Computed properties of Lu3AlC2F4 (Cm)

This crystal was derived from Sc2CF2 (C2/m) by replacing 75% of the Sc by Lu in an ordered pattern, then replacing Sc by Al.

r2SCAN: meta-GGA DFT (our DFT code), gave the structure
HSE06: hybrid DFT (our DFT code), at the r2SCAN geometry
PBEsol: plane-wave DFT (our DFT code), relaxed for itself

Computing times, on virtual CPUs of a shared AMD EPYC server
Method | k-points | One run
r2SCAN (our DFT code) | 7×4×7 | 1.7 min on 1 CPU
PBEsol (our DFT code) | 7×4×7 | 70 s on 1 CPU
r2SCAN+D3(BJ) (our DFT code) | 7×4×7 | 67 s on 1 CPU
TASK (GPAW) | 7×4×7 | not given
HSE06 (our DFT code) | 4×3×4 | 89 s on 1 CPU
LC-ωPBE (our DFT code) | 4×3×4 | 2.7 min on 1 CPU
One run is the wall time to compute the 10-atom cell from scratch, at fixed geometry with those k-points, plus any analysis of its bands, orbitals and charges, which differs between methods.

An atom moved by 0.8 Å as the cell relaxed, so its bonds may not be those that it was built with. The cell's proportions changed by 39% as it relaxed. A machine-learned potential finds that this structure, once disturbed, distorts and gains at least 25 meV per atom. The formation energy's elemental references include diamond-cubic C.

Method | Band gap (eV) | Formation energy (eV/atom) | Volume per atom (Å³) | Harmonic-mean electron mass (m_e)
r2SCAN | 1.60 | −2.462 | 13.26 | 0.681
HSE06 | 2.22 | n/a | n/a | n/a
PBEsol | 1.21 | −2.212 | 13.19 | 0.649

In r2SCAN the gap is indirect; the valence edge is mainly C p and Lu d; the conduction edge is mainly Lu d. LC-ωPBE typically makes a semiconductor's gap 4.5 eV too wide. The hybrid LC-ωPBE in our DFT code disagrees on the band gap, giving 7.00 eV.

At 0 K, r2SCAN finds it unstable, with imaginary vibration at the zone centre (down to 188i cm⁻¹).

The crystal is monoclinic (Cm). Its primitive cell in POSCAR format:
Lu3AlC2F4
1.0
-1.71 2.9618 0
5.1445 2.9702 0.8353
-1.0929 -2.6056 -6.8411
C F Lu Al
2 4 3 1
Direct
0.9931 0.9752 0.9862
0.4991 0.5019 0.9982
0.2993 0.9781 0.5986
0.8233 0.503 0.6466
0.6869 0.0424 0.3738
0.1796 0.5041 0.3591
0.1074 0.7672 0.2147
0.5909 0.2605 0.1818
0.8848 0.223 0.7697
0.4356 0.7445 0.8713